Tetragonal Y4Ga2N from first principles

The starting structure is a calculated one from the Alexandria database (agm001074999).

Method
Structure relaxed by PBEsol in a DFT program. Relaxed separately: the hybrid HSE06 and r2SCAN.

Computing times, on virtual CPUs of a shared AMD EPYC server
Method | k-points | One run
PBEsol | 8×8×8 | 33 s on 1 CPU
r2SCAN | 8×8×8 | 55 s on 1 CPU
HSE06 | 7×7×7 | 38 s on 6 CPUs
One run is the wall time to compute the 7-atom cell from scratch, at fixed geometry with those k-points, plus any analysis of its bands, orbitals and charges, which differs between methods.

The resistivity is only the part that phonons cause in a perfect, ordered crystal, by the Boltzmann equation with harmonic phonons and no thermal expansion. In tests, half of 74 compounds measured 1.1 to 2 times r2SCAN's value, or 1.2 to 2.1 times PBEsol's, in part from their defects. A quarter measured more, carbides often several times as much, and a few about a third less than was computed. The mean over directions is the inverse of the mean conductivity, and is near a polycrystal's value. HSE06 tends to make a metal's bands too wide and its moments too large, so a GGA is often nearer to measurement.

Structure
The crystal is tetragonal (I4/mmm). Its primitive cell in extended XYZ format, in Å:
7
Lattice="0 -4.6127 0 -4.6127 0 0 2.3063 -2.3063 -7.4213" pbc="T T T"
N 0 0 0
Ga -2.306 -2.306 -1.968
Ga 0 -4.613 -5.453
Y 0 -2.306 0
Y -2.306 0 0
Y -2.306 -2.306 -4.9
Y 0 -4.613 -2.521

Stability
At 0 K, PBEsol finds no imaginary vibration in a supercell of 189 atoms, though the machine-learned potential PET-MAD-S 1.6 finds it unstable, with imaginary vibration in a supercell of 56 atoms (down to 35i cm⁻¹).

Properties
Method | Formation energy (eV/atom) | Volume per atom (Å³) | Resistivity from phonons at 300 K (mean over directions), in μΩ cm | Bulk modulus (GPa)
PBEsol | −0.876 | 22.56 | n/a | 78
HSE06 | −0.923 | 23.37 | n/a | n/a
r2SCAN | −0.966 | 23.30 | 80 | n/a

It has no band gap in PBEsol, and the states at the Fermi level are mainly Y d and Ga p. It has none in HSE06 either.